Relaxed structures: ZnMn2Se4

In ZnMn2Se4, every Mn atom was replaced by Al, Fe or Y. Each began in the structure of ZnMn2Se4, and the atoms and the lattice relaxed within its symmetry.

ZnMn2Se4 (Fd-3m), spin-polarized, relaxed in PBE (VASP):
{"group": "Fd-3m", "origin": 2, "cell": {"a": 10.687}, "sites": [["Mn", "16d", 0, 0, 0.5], ["Se", "32e", 0.0091, 0.0091, 0.7409], ["Zn", "8a", 0.125, 0.125, 0.125]]}

ZnAl2Se4 (Fd-3m), relaxed in PBE (VASP):
{"group": "Fd-3m", "origin": 2, "cell": {"a": 10.694}, "sites": [["Al", "16c", 0, 0, 0], ["Se", "32e", 0.0094, 0.0094, 0.2406], ["Zn", "8b", 0.125, 0.125, 0.625]]}

ZnY2Se4 (Fd-3m), relaxed in PBE (VASP):
{"group": "Fd-3m", "origin": 2, "cell": {"a": 11.53}, "sites": [["Se", "32e", 0.0017, 0.0017, 0.2483], ["Y", "16c", 0, 0, 0], ["Zn", "8b", 0.125, 0.125, 0.625]]}

ZnAl2Se4 (Fd-3m), held on the lattice of ZnMn2Se4, relaxed in PBE (VASP):
{"group": "Fd-3m", "origin": 2, "cell": {"a": 10.687}, "sites": [["Al", "16d", 0, 0, 0.5], ["Se", "32e", 0.0094, 0.0094, 0.7406], ["Zn", "8a", 0.125, 0.125, 0.125]]}
